Relaxed structures: In4PAsSb2

The As and Sb atoms of In4PAsSb2 were arranged in different patterns on the sites that they share. All patterns used one cell of 16 atoms with 6 of these sites, and the atoms and the lattice relaxed.

In4PAsSb2 (C2), relaxed in LDA (VASP):
{"group": "C2", "cell": {"a": 8.781, "b": 12.306, "c": 6.211, "beta": 134.98}, "sites": [["As", "2a", 0, 0.5, 0], ["In", "4c", 0.222, 0.6271, 0.9662], ["In", "4c", 0.2442, 0.8729, 0.5223], ["P", "2b", 0, 0.75, 0.5], ["Sb", "2a", 0, 0, 0], ["Sb", "2b", 0, 0.25, 0.5]]}

In4PAsSb2 (Fmm2), relaxed in LDA (VASP):
{"group": "Fmm2", "cell": {"a": 8.76, "b": 8.768, "c": 12.406}, "sites": [["As", "4a", 0, 0, 0.75], ["In", "8c", 0, 0.2441, 0.1355], ["In", "8d", 0.244, 0, 0.3646], ["P", "4a", 0, 0, 0.25], ["Sb", "8b", 0.25, 0.25, 0.5]]}
